Relaxed structures: AgSnBi

Films of AgSnBi were cut with (100) or (110) faces. Each has the bulk's composition, and bare surfaces. The in-plane lattice was held at the bulk's, and all atoms relaxed.

AgSnBi (I4mm), relaxed in r2SCAN:
{"group": "I4mm", "cell": {"a": 3.36, "c": 13.524}, "sites": [["Ag", "2a", 0, 0, 0.0002], ["Bi", "2a", 0, 0, 0.347], ["Sn", "2a", 0, 0, 0.6379]]}

AgSnBi (I4mm), relaxed in r2SCAN+D3(BJ)-ATM:
{"group": "I4mm", "cell": {"a": 3.347, "c": 13.354}, "sites": [["Ag", "2a", 0, 0, 0.0003], ["Bi", "2a", 0, 0, 0.3458], ["Sn", "2a", 0, 0, 0.6391]]}

The (100) surface of AgSnBi (I4mm), 8.4 Å film, relaxed in r2SCAN:
15
Lattice="3.3601 0 0 0 13.5303 0 0 0 19.7152" pbc="T T F"
Bi 1.68 1.552 6.499
Sn 1.68 12.011 6.605
Ag 1.68 6.749 6.88
Bi 0 8.837 8.016
Sn 0 4.912 8.235
Ag 0 0.047 8.481
Bi 1.68 2.315 9.858
Ag 1.68 6.934 9.858
Sn 1.68 11.483 9.858
Ag 0 0.047 11.234
Sn 0 4.912 11.48
Bi 0 8.837 11.699
Ag 1.68 6.749 12.835
Sn 1.68 12.011 13.111
Bi 1.68 1.552 13.216

The (100) surface of AgSnBi (I4mm), 8.4 Å film, relaxed in r2SCAN+D3(BJ)-ATM:
15
Lattice="3.346 0 0 0 13.3607 0 0 0 19.7152" pbc="T T F"
Bi 1.673 1.565 6.513
Sn 1.673 11.84 6.604
Ag 1.673 6.672 6.869
Bi 0 8.745 8.03
Sn 0 4.823 8.195
Ag 0 0.048 8.482
Bi 1.673 2.317 9.858
Ag 1.673 6.804 9.858
Sn 1.673 11.329 9.858
Ag 0 0.048 11.233
Sn 0 4.823 11.52
Bi 0 8.745 11.685
Ag 1.673 6.672 12.846
Sn 1.673 11.84 13.111
Bi 1.673 1.565 13.203

The (110) surface of AgSnBi (I4mm), 11.9 Å film, relaxed in r2SCAN:
15
Lattice="4.7519 0 0 -2.3759 6.7651 0 0 0 22.4968" pbc="T T F"
Bi 2.376 5.19 6.381
Sn 0 1.601 6.477
Ag 2.376 0.074 6.945
Bi 0 4.32 8.664
Sn 2.376 2.034 8.962
Ag 2.376 6.7 8.967
Sn 0 1.741 11.248
Bi 2.376 4.825 11.248
Ag 0 6.715 11.248
Sn 2.376 2.034 13.535
Ag 2.376 6.7 13.529
Bi 0 4.32 13.833
Ag 2.376 0.074 15.552
Sn 0 1.601 16.02
Bi 2.376 5.19 16.115

The (110) surface of AgSnBi (I4mm), 11.9 Å film, relaxed in PBEsol:
15
Lattice="4.7504 0 0 -2.3752 6.4755 0 0 0 22.4968" pbc="T T F"
Sn 0 1.635 6.527
Bi 2.375 4.865 6.461
Ag 2.375 0.073 6.769
Bi 0 4.243 8.747
Sn 2.375 1.882 8.942
Ag 2.375 6.417 8.993
Sn 0 1.751 11.248
Bi 2.375 4.471 11.248
Ag 0 6.395 11.248
Ag 2.375 6.417 13.504
Sn 2.375 1.882 13.555
Bi 0 4.243 13.749
Ag 2.375 0.073 15.728
Sn 0 1.635 15.969
Bi 2.375 4.865 16.036

The (110) surface of AgSnBi (I4mm), 11.9 Å film, relaxed in r2SCAN+D3(BJ)-ATM:
15
Lattice="4.7319 0 0 -2.3659 6.6803 0 0 0 22.4968" pbc="T T F"
Bi 2.366 5.102 6.389
Sn 0 1.608 6.482
Ag 2.366 0.076 6.926
Bi 0 4.277 8.685
Sn 2.366 2 8.972
Ag 2.366 6.616 8.975
Sn 0 1.745 11.248
Bi 2.366 4.73 11.248
Ag 0 6.621 11.248
Sn 2.366 2 13.525
Ag 2.366 6.616 13.521
Bi 0 4.277 13.812
Ag 2.366 0.076 15.571
Sn 0 1.608 16.015
Bi 2.366 5.102 16.108
